Sc2Hf2N3 (C2/m)

The starting structure is a calculated one from the Alexandria database (agm005551637).

r2SCAN: meta-GGA DFT (our DFT code), gave the structure
PBEsol: plane-wave DFT (our DFT code), relaxed for itself
MACE-MPA-0: machine-learned potential, relaxed for itself

Computing times, on virtual CPUs of a shared AMD EPYC server
Method | k-points | One run
r2SCAN (our DFT code) | 11×11×6 | 78 s on 1 CPU
r2SCAN (VASP) | 11×11×6 | not given
PBEsol (our DFT code) | 11×11×6 | 73 s on 1 CPU
r2SCAN+SOC (our DFT code) | 11×11×6 | 2.2 min on 2 CPUs
OFR2 (VASP) | 11×11×6 | not given
HSE06 (our DFT code) | 10×10×6 | 76 s on 8 CPUs
HISS (our DFT code) | 10×10×6 | 1.8 min on 8 CPUs
MACE-MPA-0 | n/a | under 1 s on 1 CPU
One run is the wall time to compute the 7-atom cell from scratch, at fixed geometry with those k-points, plus any analysis of its bands, orbitals and charges, which differs between methods.

The density of states is a broadened average over interpolated bands, and can be 20% or more from the value at the Fermi level itself.

The crystal is monoclinic, C2/m (No. 12), with a = 10.659 Å, b = 3.199 Å, c = 5.525 Å, β = 100.7°. Its sites are N 2a (0, 0, 0), 4i (0.7521, 0, 0.245); Sc 4i (0.1355, 0, 0.369); Hf 4i (0.3754, 0, 0.115).

Formation energy (eV/atom): r2SCAN gives −1.806, PBEsol gives −1.779, MACE-MPA-0 gives −1.672
Volume per atom (Å³): r2SCAN gives 13.23, PBEsol gives 12.97, MACE-MPA-0 gives 13.28
Bulk modulus (GPa): PBEsol gives 191, MACE-MPA-0 gives 175
Density of states at E_F (states/eV per atom): r2SCAN gives 0.29, PBEsol gives 0.29
Shear modulus (GPa): PBEsol gives 133, MACE-MPA-0 gives 108
Debye temperature from elasticity (K): PBEsol gives 541, MACE-MPA-0 gives 490
Highest phonon at Γ (cm⁻¹): PBEsol gives 558, MACE-MPA-0 gives 512

It has no band gap in r2SCAN, and the states at the Fermi level are mainly Sc d and Hf d. It has none in HSE06 or HISS either.

At 0 K, PBEsol finds no imaginary vibration at the zone centre.